Tetragonal Mn5GaAl4 from first principles

This crystal was derived from Co5GaAl4 (P4/mmm) by replacing Co by Mn.

The geometry is from r2SCAN (our DFT code, 500 eV cutoff) under symmetry constraints. Single-point runs followed with LAK (VASP). Values from PBEsol (our DFT code) follow a separate relaxation.

Computing times, on virtual CPUs of a shared AMD EPYC server
Method | k-points | One run
r2SCAN (our DFT code) | 11×11×2 | 95 s on 1 CPU
PBEsol (our DFT code) | 11×11×2 | 52 s on 1 CPU
r2SCAN+SOC (VASP) | 11×11×2 | not given
LAK (VASP) | 11×11×2 | not given
PBEsol+DMFT (w2dynamics) | 12×12×2 | not given
One run is the wall time to compute the 10-atom cell from scratch, at fixed geometry with those k-points, plus any analysis of its bands, orbitals and charges, which differs between methods. DMFT's k-points and times are for primitive cells, which can have fewer atoms, and one run covers its bands and all the iterations of its loop.

A machine-learned potential finds that this structure, once disturbed, distorts and gains at least 48 meV per atom. r2SCAN tends to overstate a metal's moments. The formation energy's elemental references include antiferromagnetic fcc Mn. The density of states is a broadened average over interpolated bands, and can be 20% or more from the value at the Fermi level itself. Bulk Mn5GaAl4 was computed with parallel spins. At its relaxed geometry under PBEsol, the lower of two antiparallel starts ends within 15 meV per magnetic atom, so the true order is left open. That test may not hold for r2SCAN, which finds much larger moments.

Property | Method and value
Formation energy (eV/atom) | r2SCAN gives −0.256, PBEsol gives −0.184
Spin moment per atom (μB) | r2SCAN gives 1.61, PBEsol gives 0.92, LAK gives 1.68
Volume per atom (Å³) | r2SCAN gives 13.87, PBEsol gives 12.36
Density of states at E_F (states/eV per atom) | r2SCAN gives 0.55, PBEsol gives 0.93, LAK gives 0.48

It has no band gap in r2SCAN, and the states at the Fermi level are mainly Mn d. SOGGA in the program VASP has no result, as it relaxes the crystal to another structure. The machine-learned potential PET-OMat-S has no result, as it relaxes the crystal to another structure. Dynamical mean-field theory (PBEsol+DMFT in w2dynamics; U = 6 eV and J = 0.76 eV on Mn d) describes the paramagnet at 600 K. Such results depend on U and J. The paramagnet is a bad metal, in which d electrons of Mn scatter too strongly to form quasiparticles, so it has no mass enhancement. It has unscreened d moments of up to 2.6 μB.

At 0 K, PBEsol finds it unstable against strain.

The crystal is tetragonal, P4/mmm (No. 123), with a = 3.042 Å, c = 14.991 Å. Its sites are Al 2h (1/2, 1/2, 0.1000), 2h (1/2, 1/2, 0.2992); Mn 1a (0, 0, 0), 2g (0, 0, 0.1999), 2g (0, 0, 0.4004); Ga 1d (1/2, 1/2, 1/2).